Trigonal Sc2InGa3N6 from first principles

This crystal was built from Sc2InAl3N6 (P-3m1; itself made from ScN by substitution) by replacing Al by Ga.

How was it computed?
Structure relaxed by r2SCAN in the program VASP. Also run on that structure: the hybrid HSE06 (VASP).

Computing times, on virtual CPUs of a shared Intel Xeon server
Method | k-points | One run
r2SCAN (VASP) | 9×9×2 | 4.3 min on 1 CPU
r2SCANh (VASP) | 5×5×1 | 7.2 min on 6 CPUs
HSE06 (VASP) | 5×5×1 | 11 min on 6 CPUs
HSE06+BSE (VASP) | 11×11×2 | 22 min on 16 CPUs
One run is the wall time to compute the 12-atom cell from scratch, at fixed geometry with those k-points, plus any analysis of its bands, orbitals and charges, which differs between methods. The time of a method with +BSE in its name includes its semilocal bands and screening, but not the run whose gap it borrows.

For the thermal conductivity, force constants were fitted to randomly displaced supercells, with k-meshes of their own, for the phonons' Boltzmann equation with three-phonon, four-phonon and isotope scattering. The crystal is perfect, ordered and at its 0 K volume, and conduction and scattering by electrons are left out. With r2SCAN or PBEsol, half of about 90 measured crystals came within a fifth and nine in ten within a factor of 2, not counting the softest and most anharmonic, for which no value is given. Heat that tunnels between modes is added, by Wigner's formula. Where no program gave Born charges under r2SCAN, PBEsol's were used, which in eleven tests changed a value by up to 4%. A random alloy can conduct several times less than an ordered one, and tens of times less if its masses differ widely. A learned potential lacks long-range dipole forces, and is typically 10 to 25% from DFT.

Where are the atoms?
{"space_group": "P-3m1 (No. 164)", "abc_angstrom": [3.126, 3.126, 15.076], "angles": [90, 90, 120], "sites": [["N", "2d", 0.6667, 0.3333, 0.0785], ["N", "2c", 0, 0, 0.2499], ["N", "2d", 0.3333, 0.6667, 0.406], ["Ga", "1a", 0, 0, 0], ["Ga", "2d", 0.6667, 0.3333, 0.3281], ["Sc", "2d", 0.3333, 0.6667, 0.1641], ["In", "1b", 0, 0, 0.5]]}

What does the calculation predict?
Property | Method and value
Band gap (eV) | r2SCAN gives 1.91, HSE06 gives 2.65
Formation energy (eV/atom) | r2SCAN gives −0.795
Volume per atom (Å³) | r2SCAN gives 10.63
Mean lattice thermal conductivity at 300 K (W/(m K)) | r2SCAN gives 6.7

In r2SCAN the gap is indirect; the valence edge is mainly N p. GAM in the program VASP disagrees on the formation energy, giving −0.134 eV/atom. mBJ in the program VASP has no result, as it failed a test of convergence. Excitons were added by the Bethe-Salpeter equation (HSE06+BSE, in VASP), on r2SCAN bands moved rigidly to the gap of HSE06. The equation's k-mesh and limited bands can put its refractive index 5% off, or 10% near the absorption edge. HSE06's gap is often 1 to 3 eV too narrow in a wide-gap crystal, and about 1 eV in a thin film, which puts the excitons too low by as much, and an index up to 15% too high. In HSE06+BSE, the mean refractive index at 589 nm is 2.96.

What is known of its stability?
At 0 K, r2SCAN finds no imaginary vibration at the zone centre.